Relaxed structures: Ge2SbAlTe5

Biaxial strain was applied to Ge2SbAlTe5 in the (0001) plane. Positive strain is tensile. Indices refer to the conventional cell of the ordered crystal (P3m1). The atoms and the rest of the lattice relaxed, so that the only stress is the imposed one.

Ge2SbAlTe5 (P3m1), -2% biaxial strain in the (0001) plane, relaxed in rev-vdW-DF2 (Quantum ESPRESSO):
{"group": "P3m1", "cell": {"a": 4.1, "c": 17.187}, "sites": [["Al", "1a", 0, 0, 0.3169], ["Ge", "1b", "1/3", "2/3", 0.9005], ["Ge", "1c", "2/3", "1/3", 0.107], ["Sb", "1a", 0, 0, 0.6765], ["Te", "1a", 0, 0, 0.0086], ["Te", "1b", "1/3", "2/3", 0.215], ["Te", "1b", "1/3", "2/3", 0.5729], ["Te", "1c", "2/3", "1/3", 0.3995], ["Te", "1c", "2/3", "1/3", 0.8032]]}

Ge2SbAlTe5 (P3m1), -1% biaxial strain in the (0001) plane, relaxed in rev-vdW-DF2 (Quantum ESPRESSO):
{"group": "P3m1", "cell": {"a": 4.142, "c": 17.03}, "sites": [["Al", "1a", 0, 0, 0.3173], ["Ge", "1b", "1/3", "2/3", 0.9002], ["Ge", "1c", "2/3", "1/3", 0.1069], ["Sb", "1a", 0, 0, 0.6761], ["Te", "1a", 0, 0, 0.0087], ["Te", "1b", "1/3", "2/3", 0.2151], ["Te", "1b", "1/3", "2/3", 0.5726], ["Te", "1c", "2/3", "1/3", 0.3999], ["Te", "1c", "2/3", "1/3", 0.8031]]}

Ge2SbAlTe5 (P3m1), +1% biaxial strain in the (0001) plane, relaxed in rev-vdW-DF2 (Quantum ESPRESSO):
{"group": "P3m1", "cell": {"a": 4.225, "c": 16.697}, "sites": [["Al", "1a", 0, 0, 0.3185], ["Ge", "1b", "1/3", "2/3", 0.8991], ["Ge", "1c", "2/3", "1/3", 0.1071], ["Sb", "1a", 0, 0, 0.6747], ["Te", "1a", 0, 0, 0.0093], ["Te", "1b", "1/3", "2/3", 0.2159], ["Te", "1b", "1/3", "2/3", 0.5716], ["Te", "1c", "2/3", "1/3", 0.4012], ["Te", "1c", "2/3", "1/3", 0.8025]]}

Ge2SbAlTe5 (P3m1), +2% biaxial strain in the (0001) plane, relaxed in rev-vdW-DF2 (Quantum ESPRESSO):
{"group": "P3m1", "cell": {"a": 4.267, "c": 16.508}, "sites": [["Al", "1a", 0, 0, 0.3192], ["Ge", "1b", "1/3", "2/3", 0.8986], ["Ge", "1c", "2/3", "1/3", 0.107], ["Sb", "1a", 0, 0, 0.6739], ["Te", "1a", 0, 0, 0.0096], ["Te", "1b", "1/3", "2/3", 0.2165], ["Te", "1b", "1/3", "2/3", 0.5708], ["Te", "1c", "2/3", "1/3", 0.4021], ["Te", "1c", "2/3", "1/3", 0.8023]]}

Ge2SbAlTe5 (P3m1), +2% biaxial strain in the (0001) plane, other dimensions held, relaxed in rev-vdW-DF2 (Quantum ESPRESSO):
{"group": "P3m1", "cell": {"a": 4.267, "c": 16.867}, "sites": [["Al", "1a", 0, 0, 0.3163], ["Ge", "1b", "1/3", "2/3", 0.9005], ["Ge", "1c", "2/3", "1/3", 0.1057], ["Sb", "1a", 0, 0, 0.6784], ["Te", "1a", 0, 0, 0.0084], ["Te", "1b", "1/3", "2/3", 0.2127], ["Te", "1b", "1/3", "2/3", 0.5768], ["Te", "1c", "2/3", "1/3", 0.3969], ["Te", "1c", "2/3", "1/3", 0.8041]]}
